Computed properties of LiZnPTe4 (I-4)

This crystal was modelled from LiZnPS4 (I-4) by replacing S by Te.

We optimised the atoms and lattice with plane-wave PBEsol in GPAW, keeping the symmetry. We then ran the hybrid HSE06 (VASP) and mBJ (VASP) on the result. For comparison we relaxed it with the machine-learned potential PET-MAD-S 1.6.

Computing times, on virtual CPUs of a shared Intel Xeon server
Method | k-points | One run
PBEsol (GPAW) | 6×6×6 | 78 s on 2 CPUs
mBJ (VASP) | 6×6×6 | not given
HSE06 (VASP) | 3×3×3 | not given
PET-MAD-S 1.6 | n/a | under 1 s on 1 CPU
One run is the wall time to compute the 7-atom cell from scratch, at fixed geometry with those k-points, plus any analysis of its bands, orbitals and charges, which differs between methods.

Spin-orbit coupling is left out of the properties listed below, though the crystal holds Te. The formation energy's elemental references include orthorhombic P.

data_LiZnPTe4
_symmetry_space_group_name_H-M 'I-4'
_symmetry_Int_Tables_number 82
_cell_length_a 6.506
_cell_length_b 6.506
_cell_length_c 9.963
_cell_angle_alpha 90
_cell_angle_beta 90
_cell_angle_gamma 90
loop_
_atom_site_label
_atom_site_fract_x
_atom_site_fract_y
_atom_site_fract_z
Li1 0 0 0.5
P1 0 0.5 0.25
Te1 0.2468 0.2702 0.3633
Zn1 0 0 0

Li has 4 Te at 2.74 Å; Zn has 4 Te at 2.61 Å.

Band gap (eV): PBEsol gives 0.37, HSE06 gives 1.07, mBJ gives 0.81
Formation energy (eV/atom): PBEsol gives −0.183, PET-MAD-S 1.6 gives −0.326
Volume per atom (Å³): PBEsol gives 30.12, PET-MAD-S 1.6 gives 31.49
Bulk modulus (GPa): PBEsol gives 20, PET-MAD-S 1.6 gives 22
Harmonic-mean electron mass (m_e): PBEsol gives 0.668, mBJ gives 0.796
Harmonic-mean hole mass (m_e): PBEsol gives 0.48
Shear modulus (GPa): PBEsol gives 8, PET-MAD-S 1.6 gives 11

In PBEsol the gap is indirect; the valence edge is mainly Te p; the conduction edge is mainly Te p and P s.

At 0 K, PBEsol finds no imaginary vibration at the zone centre.